Crystal record: MnCu4ZnIn2 (P4/mmm)

This crystal was modelled from MnCu4ZnGa2 (P4/mmm) by replacing Ga by In.

How was it computed?
We optimised the atoms and lattice with plane-wave PBEsol in our DFT code, keeping the symmetry. We then ran the hybrid HISS (our DFT code) on the result. For comparison we relaxed it with the machine-learned potential MACE-MPA-0.

Computing times, on virtual CPUs of a shared AMD EPYC server
Method | k-points | One run
PBEsol (our DFT code) | 10×10×6 | 92 s on 1 CPU
r2SCAN (VASP) | 10×10×6 | not given
HISS (our DFT code) | 10×10×6 | 68 s on 16 CPUs
MACE-MPA-0 | n/a | under 1 s on 1 CPU
PBEsol+DMFT (w2dynamics) | 8×8×6 | not given
One run is the wall time to compute the 8-atom cell from scratch, at fixed geometry with those k-points, plus any analysis of its bands, orbitals and charges, which differs between methods. DMFT's k-points and times are for primitive cells, which can have fewer atoms, and one run covers its bands and all the iterations of its loop.

The formation energy's elemental references include antiferromagnetic fcc Mn. HISS tends to make a metal's bands too wide and its moments too large, so a GGA is often nearer to measurement. HISS is a doubly range-separated hybrid on PBE, with exact exchange only at middle range. Bulk MnCu4ZnIn2 (MnCu4ZnIn2) was computed with parallel spins. At its relaxed geometry under PBEsol, the lower of two antiparallel starts ends about 75 meV per magnetic atom higher, and no other order was tried. The k-mesh alone can make changes of about 3% in the density of states, so its trend here is hardly resolved.

Where are the atoms?
data_MnCu4ZnIn2
_symmetry_space_group_name_H-M 'P4/mmm'
_symmetry_Int_Tables_number 123
_cell_length_a 4.104
_cell_length_b 4.104
_cell_length_c 6.749
_cell_angle_alpha 90
_cell_angle_beta 90
_cell_angle_gamma 90
loop_
_atom_site_label
_atom_site_fract_x
_atom_site_fract_y
_atom_site_fract_z
Mn1 0 0 0
Cu1 0 0.5 0.2515
Zn1 0.5 0.5 0.5
In1 0 0 0.5
In2 0.5 0.5 0

What does the calculation predict?
Property | PBEsol | HISS | MACE-MPA-0
Formation energy (eV/atom) | 0.063 | n/a | 0.041
Spin moment per atom (μB) | 0.43 | 0.55 | n/a
Volume per atom (Å³) | 14.21 | n/a | 15.10
Bulk modulus (GPa) | n/a | n/a | 104

It has no band gap in PBEsol. It has none in HISS either. The hybrid HSE06 in our DFT code has no result, as it relaxes the crystal to another structure. Dynamical mean-field theory (PBEsol+DMFT in w2dynamics; U = 6 eV and J = 0.76 eV on Mn d) describes the paramagnet at 600 K. Such results depend on U and J. The paramagnet is a bad metal, in which d electrons of Mn scatter too strongly to form quasiparticles, so it has no mass enhancement. It has unscreened d moments of up to 3.4 μB.

What is known of its stability?
At 0 K, MACE-MPA-0 finds a vibration that is very soft or unstable. In PBEsol it is unstable against its elements.